Computed properties of CaPtSn (P213)

This crystal was derived from SrPtGe (P213) by replacing Ge by Sn, then replacing Sr by Ca.

Structure relaxed by r2SCAN in the program VASP. Relaxed separately: PBEsol (VASP), the machine-learned potential PET-OMat-S and SG4 (VASP).

Computing times, on virtual CPUs of a shared Intel Xeon server
Method | k-points | One run
r2SCAN (VASP) | 5×5×5 | 4.7 min on 2 CPUs
PBEsol (VASP) | 5×5×5 | 79 s on 4 CPUs
SG4 (VASP) | 5×5×5 | 3 min on 2 CPUs
PET-OMat-S | n/a | under 1 s on 1 CPU
One run is the wall time to compute the 12-atom cell from scratch, at fixed geometry with those k-points, plus any analysis of its bands, orbitals and charges, which differs between methods.

SG4 is a GGA for solids, built on the semiclassical atom's expansion to fourth order. The density of states is a broadened average over interpolated bands, and can be 20% or more from the value at the Fermi level itself.

data_CaPtSn
_symmetry_space_group_name_H-M 'P213'
_symmetry_Int_Tables_number 198
_cell_length_a 6.805
_cell_length_b 6.805
_cell_length_c 6.805
_cell_angle_alpha 90
_cell_angle_beta 90
_cell_angle_gamma 90
loop_
_atom_site_label
_atom_site_fract_x
_atom_site_fract_y
_atom_site_fract_z
Sn1 0.4498 0.4498 0.4498
Ca1 0.0536 0.0536 0.0536
Pt1 0.2 0.3 0.7

Method | Formation energy (eV/atom) | Volume per atom (Å³) | Bulk modulus (GPa) | Density of states within 0.4 eV of E_F (states/eV per atom)
r2SCAN | −0.850 | 26.26 | n/a | 0.49
PBEsol | −0.756 | 25.52 | n/a | 0.55
PET-OMat-S | −0.765 | 26.54 | 45 | n/a
SG4 | −0.713 | 25.60 | n/a | 0.54

It has no band gap in r2SCAN, and the states at the Fermi level are mainly Sn p, Pt d and Pt p.

At 0 K, PET-OMat-S finds no imaginary vibration at the zone centre.